Relaxed structures: Ga4Al3P3Sb4

Shear strain was applied to Ga4Al3P3Sb4 between [0001] and [1-100]. The strain is the decrease of the right angle between them, in hundredths of a radian. Indices refer to the conventional cell of the ordered crystal (R3m). Only the atoms relaxed in the strained cells.

Ga4Al3P3Sb4 (R3m), relaxed in r2SCAN+D4 (our DFT code):
{"group": "R3m", "cell": {"a": 4.129, "c": 70.975}, "sites": [["Al", "3a", 0, 0, 0.2894], ["Al", "3a", 0, 0, 0.426], ["Al", "3a", 0, 0, 0.8536], ["Ga", "3a", 0, 0, 0.1439], ["Ga", "3a", 0, 0, 0.5713], ["Ga", "3a", 0, 0, 0.7164], ["Ga", "3a", 0, 0, 0.9987], ["P", "3a", 0, 0, 0.3927], ["P", "3a", 0, 0, 0.8203], ["P", "3a", 0, 0, 0.9654], ["Sb", "3a", 0, 0, 0.1068], ["Sb", "3a", 0, 0, 0.2519], ["Sb", "3a", 0, 0, 0.5345], ["Sb", "3a", 0, 0, 0.6792]]}

Ga4Al3P3Sb4 (R3m), relaxed in HISS (our DFT code):
{"group": "R3m", "cell": {"a": 4.12, "c": 70.921}, "sites": [["Al", "3a", 0, 0, 0.2892], ["Al", "3a", 0, 0, 0.426], ["Al", "3a", 0, 0, 0.8538], ["Ga", "3a", 0, 0, 0.1439], ["Ga", "3a", 0, 0, 0.5714], ["Ga", "3a", 0, 0, 0.7162], ["Ga", "3a", 0, 0, 0.9987], ["P", "3a", 0, 0, 0.3927], ["P", "3a", 0, 0, 0.8205], ["P", "3a", 0, 0, 0.9654], ["Sb", "3a", 0, 0, 0.1068], ["Sb", "3a", 0, 0, 0.2518], ["Sb", "3a", 0, 0, 0.5345], ["Sb", "3a", 0, 0, 0.6791]]}

Ga4Al3P3Sb4 (R3m), relaxed in LDA (CP2K):
{"group": "R3m", "cell": {"a": 4.1, "c": 70.415}, "sites": [["Al", "3a", 0, 0, 0.1465], ["Al", "3a", 0, 0, 0.5739], ["Al", "3a", 0, 0, 0.7107], ["Ga", "3a", 0, 0, 0.0012], ["Ga", "3a", 0, 0, 0.2835], ["Ga", "3a", 0, 0, 0.4287], ["Ga", "3a", 0, 0, 0.8561], ["P", "3a", 0, 0, 0.0346], ["P", "3a", 0, 0, 0.1798], ["P", "3a", 0, 0, 0.6073], ["Sb", "3a", 0, 0, 0.3208], ["Sb", "3a", 0, 0, 0.4656], ["Sb", "3a", 0, 0, 0.7482], ["Sb", "3a", 0, 0, 0.8932]]}

Ga4Al3P3Sb4 (R3m), +2.25% shear strain between [0001] and [1-100], relaxed in r2SCAN (our DFT code):
{"group": "Cm", "cell": {"a": 7.181, "b": 4.146, "c": 23.813, "beta": 94.48}, "sites": [["Al", "2a", 0.0742, 0.5, 0.722], ["Al", "2a", 0.1469, 0, 0.4392], ["Al", "2a", 0.2087, 0.5, 0.1321], ["Ga", "2a", 0.0004, 0, 0.0038], ["Ga", "2a", 0.2827, 0, 0.8509], ["Ga", "2a", 0.3555, 0.5, 0.5682], ["Ga", "2a", 0.4268, 0, 0.286], ["P", "2a", 0.0333, 0, 0.1038], ["P", "2a", 0.1071, 0.5, 0.8217], ["P", "2a", 0.1798, 0, 0.5389], ["Sb", "2a", 0.2487, 0.5, 0.2445], ["Sb", "2a", 0.3219, 0, 0.9626], ["Sb", "2a", 0.3955, 0.5, 0.6797], ["Sb", "2a", 0.4684, 0, 0.3966]]}

Ga4Al3P3Sb4 (R3m), +2.25% shear strain between [0001] and [1-100], relaxed in PBEsol (our DFT code):
{"group": "Cm", "cell": {"a": 7.156, "b": 4.131, "c": 23.748, "beta": 94.47}, "sites": [["Al", "2a", 0.074, 0.5, 0.7223], ["Al", "2a", 0.1471, 0, 0.4399], ["Al", "2a", 0.2085, 0.5, 0.1315], ["Ga", "2a", 0.0003, 0, 0.0037], ["Ga", "2a", 0.2825, 0, 0.8504], ["Ga", "2a", 0.3553, 0.5, 0.5681], ["Ga", "2a", 0.4272, 0, 0.2861], ["P", "2a", 0.0334, 0, 0.1037], ["P", "2a", 0.1074, 0.5, 0.8222], ["P", "2a", 0.1801, 0, 0.5396], ["Sb", "2a", 0.2488, 0.5, 0.2442], ["Sb", "2a", 0.3219, 0, 0.9622], ["Sb", "2a", 0.3953, 0.5, 0.6795], ["Sb", "2a", 0.4682, 0, 0.3965]]}

Ga4Al3P3Sb4 (R3m), +2.25% shear strain between [0001] and [1-100], relaxed in HSE06 (our DFT code):
{"group": "Cm", "cell": {"a": 7.178, "b": 4.144, "c": 23.826, "beta": 94.47}, "sites": [["Al", "2a", 0.0737, 0.5, 0.7218], ["Al", "2a", 0.1465, 0, 0.4387], ["Al", "2a", 0.2092, 0.5, 0.1325], ["Ga", "2a", 0.0006, 0, 0.0041], ["Ga", "2a", 0.283, 0, 0.8513], ["Ga", "2a", 0.3555, 0.5, 0.5681], ["Ga", "2a", 0.4271, 0, 0.2858], ["P", "2a", 0.0338, 0, 0.1041], ["P", "2a", 0.1073, 0.5, 0.8216], ["P", "2a", 0.1798, 0, 0.5384], ["Sb", "2a", 0.2486, 0.5, 0.2446], ["Sb", "2a", 0.322, 0, 0.9628], ["Sb", "2a", 0.395, 0.5, 0.6796], ["Sb", "2a", 0.4677, 0, 0.3966]]}

Ga4Al3P3Sb4 (R3m), +2.25% shear strain between [0001] and [1-100], relaxed in HISS (our DFT code):
{"group": "Cm", "cell": {"a": 7.136, "b": 4.12, "c": 23.708, "beta": 94.47}, "sites": [["Al", "2a", 0.0737, 0.5, 0.7219], ["Al", "2a", 0.1464, 0, 0.4386], ["Al", "2a", 0.2092, 0.5, 0.1325], ["Ga", "2a", 0.0005, 0, 0.004], ["Ga", "2a", 0.2832, 0, 0.8515], ["Ga", "2a", 0.3556, 0.5, 0.5682], ["Ga", "2a", 0.427, 0, 0.2857], ["P", "2a", 0.0337, 0, 0.1037], ["P", "2a", 0.1076, 0.5, 0.8218], ["P", "2a", 0.18, 0, 0.5386], ["Sb", "2a", 0.2486, 0.5, 0.2447], ["Sb", "2a", 0.322, 0, 0.9628], ["Sb", "2a", 0.3948, 0.5, 0.6795], ["Sb", "2a", 0.4675, 0, 0.3964]]}

Ga4Al3P3Sb4 (R3m), +4.5% shear strain between [0001] and [1-100], relaxed in r2SCAN (our DFT code):
{"group": "Cm", "cell": {"a": 7.182, "b": 4.146, "c": 23.764, "beta": 93.2}, "sites": [["Al", "2a", 0.0743, 0.5, 0.722], ["Al", "2a", 0.1473, 0, 0.4392], ["Al", "2a", 0.2068, 0.5, 0.1321], ["Ga", "2a", 0.2817, 0, 0.8509], ["Ga", "2a", 0.3549, 0.5, 0.5682], ["Ga", "2a", 0.4251, 0, 0.286], ["Ga", "2a", 0.4996, 0.5, 0.0038], ["P", "2a", 0.0322, 0, 0.1038], ["P", "2a", 0.1071, 0.5, 0.8217], ["P", "2a", 0.1801, 0, 0.5388], ["Sb", "2a", 0.2492, 0.5, 0.2445], ["Sb", "2a", 0.323, 0, 0.9626], ["Sb", "2a", 0.3976, 0.5, 0.6796], ["Sb", "2a", 0.471, 0, 0.3966]]}

Ga4Al3P3Sb4 (R3m), +4.5% shear strain between [0001] and [1-100], relaxed in PBEsol (our DFT code):
{"group": "Cm", "cell": {"a": 7.158, "b": 4.131, "c": 23.699, "beta": 93.19}, "sites": [["Al", "2a", 0.0743, 0.5, 0.7223], ["Al", "2a", 0.1477, 0, 0.4399], ["Al", "2a", 0.2063, 0.5, 0.1316], ["Ga", "2a", 0.2815, 0, 0.8505], ["Ga", "2a", 0.3547, 0.5, 0.5681], ["Ga", "2a", 0.4255, 0, 0.2861], ["Ga", "2a", 0.4992, 0.5, 0.0037], ["P", "2a", 0.0321, 0, 0.1038], ["P", "2a", 0.1074, 0.5, 0.8222], ["P", "2a", 0.1805, 0, 0.5395], ["Sb", "2a", 0.2494, 0.5, 0.2442], ["Sb", "2a", 0.3228, 0, 0.9622], ["Sb", "2a", 0.3977, 0.5, 0.6795], ["Sb", "2a", 0.4711, 0, 0.3965]]}

Ga4Al3P3Sb4 (R3m), +4.5% shear strain between [0001] and [1-100], relaxed in HSE06 (our DFT code):
{"group": "Cm", "cell": {"a": 7.18, "b": 4.144, "c": 23.777, "beta": 93.19}, "sites": [["Al", "2a", 0.0737, 0.5, 0.7218], ["Al", "2a", 0.147, 0, 0.4387], ["Al", "2a", 0.2075, 0.5, 0.1325], ["Ga", "2a", 0.2822, 0, 0.8513], ["Ga", "2a", 0.3549, 0.5, 0.5682], ["Ga", "2a", 0.4256, 0, 0.2858], ["Ga", "2a", 0.4998, 0.5, 0.0041], ["P", "2a", 0.0329, 0, 0.1041], ["P", "2a", 0.1074, 0.5, 0.8216], ["P", "2a", 0.1801, 0, 0.5384], ["Sb", "2a", 0.249, 0.5, 0.2446], ["Sb", "2a", 0.323, 0, 0.9627], ["Sb", "2a", 0.3969, 0.5, 0.6796], ["Sb", "2a", 0.4701, 0, 0.3966]]}

Ga4Al3P3Sb4 (R3m), +4.5% shear strain between [0001] and [1-100], relaxed in HISS (our DFT code):
{"group": "Cm", "cell": {"a": 7.138, "b": 4.12, "c": 23.66, "beta": 93.19}, "sites": [["Al", "2a", 0.0735, 0.5, 0.7219], ["Al", "2a", 0.1467, 0, 0.4386], ["Al", "2a", 0.2076, 0.5, 0.1325], ["Ga", "2a", 0.2826, 0, 0.8515], ["Ga", "2a", 0.3551, 0.5, 0.5683], ["Ga", "2a", 0.4255, 0, 0.2858], ["Ga", "2a", 0.4996, 0.5, 0.004], ["P", "2a", 0.0329, 0, 0.1037], ["P", "2a", 0.1079, 0.5, 0.8218], ["P", "2a", 0.1804, 0, 0.5386], ["Sb", "2a", 0.249, 0.5, 0.2447], ["Sb", "2a", 0.3229, 0, 0.9628], ["Sb", "2a", 0.3966, 0.5, 0.6795], ["Sb", "2a", 0.4696, 0, 0.3963]]}

Ga4Al3P3Sb4 (R3m), +6.75% shear strain between [0001] and [1-100], relaxed in r2SCAN (our DFT code):
{"group": "Cm", "cell": {"a": 7.184, "b": 4.146, "c": 23.718, "beta": 91.92}, "sites": [["Al", "2a", 0.0743, 0.5, 0.722], ["Al", "2a", 0.1477, 0, 0.4392], ["Al", "2a", 0.2051, 0.5, 0.1322], ["Ga", "2a", 0.2808, 0, 0.851], ["Ga", "2a", 0.3541, 0.5, 0.5682], ["Ga", "2a", 0.4235, 0, 0.2861], ["Ga", "2a", 0.4988, 0.5, 0.0039], ["P", "2a", 0.0314, 0, 0.1039], ["P", "2a", 0.107, 0.5, 0.8217], ["P", "2a", 0.1803, 0, 0.5388], ["Sb", "2a", 0.2496, 0.5, 0.2445], ["Sb", "2a", 0.3242, 0, 0.9625], ["Sb", "2a", 0.3997, 0.5, 0.6796], ["Sb", "2a", 0.4734, 0, 0.3965]]}

Ga4Al3P3Sb4 (R3m), +6.75% shear strain between [0001] and [1-100], relaxed in PBEsol (our DFT code):
{"group": "Cm", "cell": {"a": 7.16, "b": 4.131, "c": 23.653, "beta": 91.91}, "sites": [["Al", "2a", 0.0744, 0.5, 0.7223], ["Al", "2a", 0.1482, 0, 0.4398], ["Al", "2a", 0.2043, 0.5, 0.1317], ["Ga", "2a", 0.2804, 0, 0.8505], ["Ga", "2a", 0.3539, 0.5, 0.5681], ["Ga", "2a", 0.4238, 0, 0.2862], ["Ga", "2a", 0.4983, 0.5, 0.0038], ["P", "2a", 0.0311, 0, 0.1038], ["P", "2a", 0.1074, 0.5, 0.8222], ["P", "2a", 0.1807, 0, 0.5394], ["Sb", "2a", 0.2499, 0.5, 0.2442], ["Sb", "2a", 0.3238, 0, 0.9622], ["Sb", "2a", 0.4, 0.5, 0.6794], ["Sb", "2a", 0.4738, 0, 0.3964]]}

Ga4Al3P3Sb4 (R3m), +6.75% shear strain between [0001] and [1-100], relaxed in r2SCAN+D4 (our DFT code):
{"group": "Cm", "cell": {"a": 7.155, "b": 4.129, "c": 23.632, "beta": 91.91}, "sites": [["Al", "2a", 0.0744, 0.5, 0.7221], ["Al", "2a", 0.1479, 0, 0.4392], ["Al", "2a", 0.2048, 0.5, 0.1321], ["Ga", "2a", 0.2807, 0, 0.8509], ["Ga", "2a", 0.354, 0.5, 0.5682], ["Ga", "2a", 0.4232, 0, 0.2861], ["Ga", "2a", 0.4988, 0.5, 0.0039], ["P", "2a", 0.0313, 0, 0.1039], ["P", "2a", 0.1072, 0.5, 0.8218], ["P", "2a", 0.1805, 0, 0.5389], ["Sb", "2a", 0.2495, 0.5, 0.2444], ["Sb", "2a", 0.3242, 0, 0.9624], ["Sb", "2a", 0.3999, 0.5, 0.6795], ["Sb", "2a", 0.4737, 0, 0.3964]]}

Ga4Al3P3Sb4 (R3m), +6.75% shear strain between [0001] and [1-100], relaxed in HSE06 (our DFT code):
{"group": "Cm", "cell": {"a": 7.182, "b": 4.144, "c": 23.731, "beta": 91.91}, "sites": [["Al", "2a", 0.0739, 0.5, 0.7218], ["Al", "2a", 0.1477, 0, 0.4387], ["Al", "2a", 0.2056, 0.5, 0.1325], ["Ga", "2a", 0.2812, 0, 0.8513], ["Ga", "2a", 0.3542, 0.5, 0.5682], ["Ga", "2a", 0.4238, 0, 0.2859], ["Ga", "2a", 0.4989, 0.5, 0.0041], ["P", "2a", 0.0318, 0, 0.1041], ["P", "2a", 0.1074, 0.5, 0.8216], ["P", "2a", 0.1804, 0, 0.5384], ["Sb", "2a", 0.2492, 0.5, 0.2445], ["Sb", "2a", 0.324, 0, 0.9627], ["Sb", "2a", 0.3991, 0.5, 0.6796], ["Sb", "2a", 0.4728, 0, 0.3965]]}

Ga4Al3P3Sb4 (R3m), +6.75% shear strain between [0001] and [1-100], relaxed in HISS (our DFT code):
{"group": "Cm", "cell": {"a": 7.14, "b": 4.12, "c": 23.614, "beta": 91.91}, "sites": [["Al", "2a", 0.0735, 0.5, 0.7219], ["Al", "2a", 0.1471, 0, 0.4386], ["Al", "2a", 0.2057, 0.5, 0.1325], ["Ga", "2a", 0.2818, 0, 0.8516], ["Ga", "2a", 0.3546, 0.5, 0.5683], ["Ga", "2a", 0.424, 0, 0.2858], ["Ga", "2a", 0.4987, 0.5, 0.004], ["P", "2a", 0.0318, 0, 0.1037], ["P", "2a", 0.1081, 0.5, 0.8218], ["P", "2a", 0.1808, 0, 0.5386], ["Sb", "2a", 0.2494, 0.5, 0.2447], ["Sb", "2a", 0.3239, 0, 0.9627], ["Sb", "2a", 0.3985, 0.5, 0.6795], ["Sb", "2a", 0.472, 0, 0.3963]]}

Ga4Al3P3Sb4 (R3m), +6.75% shear strain between [0001] and [1-100], relaxed in LDA (CP2K):
{"group": "Cm", "cell": {"a": 7.106, "b": 4.1, "c": 23.445, "beta": 91.92}, "sites": [["Al", "2a", 0.0741, 0.5, 0.7218], ["Al", "2a", 0.1476, 0, 0.4394], ["Al", "2a", 0.2054, 0.5, 0.1321], ["Ga", "2a", 0.2806, 0, 0.8506], ["Ga", "2a", 0.3541, 0.5, 0.5682], ["Ga", "2a", 0.4239, 0, 0.2863], ["Ga", "2a", 0.4981, 0.5, 0.0036], ["P", "2a", 0.0319, 0, 0.104], ["P", "2a", 0.1073, 0.5, 0.8218], ["P", "2a", 0.1807, 0, 0.5391], ["Sb", "2a", 0.25, 0.5, 0.2445], ["Sb", "2a", 0.3236, 0, 0.9622], ["Sb", "2a", 0.3995, 0.5, 0.6796], ["Sb", "2a", 0.4732, 0, 0.3968]]}
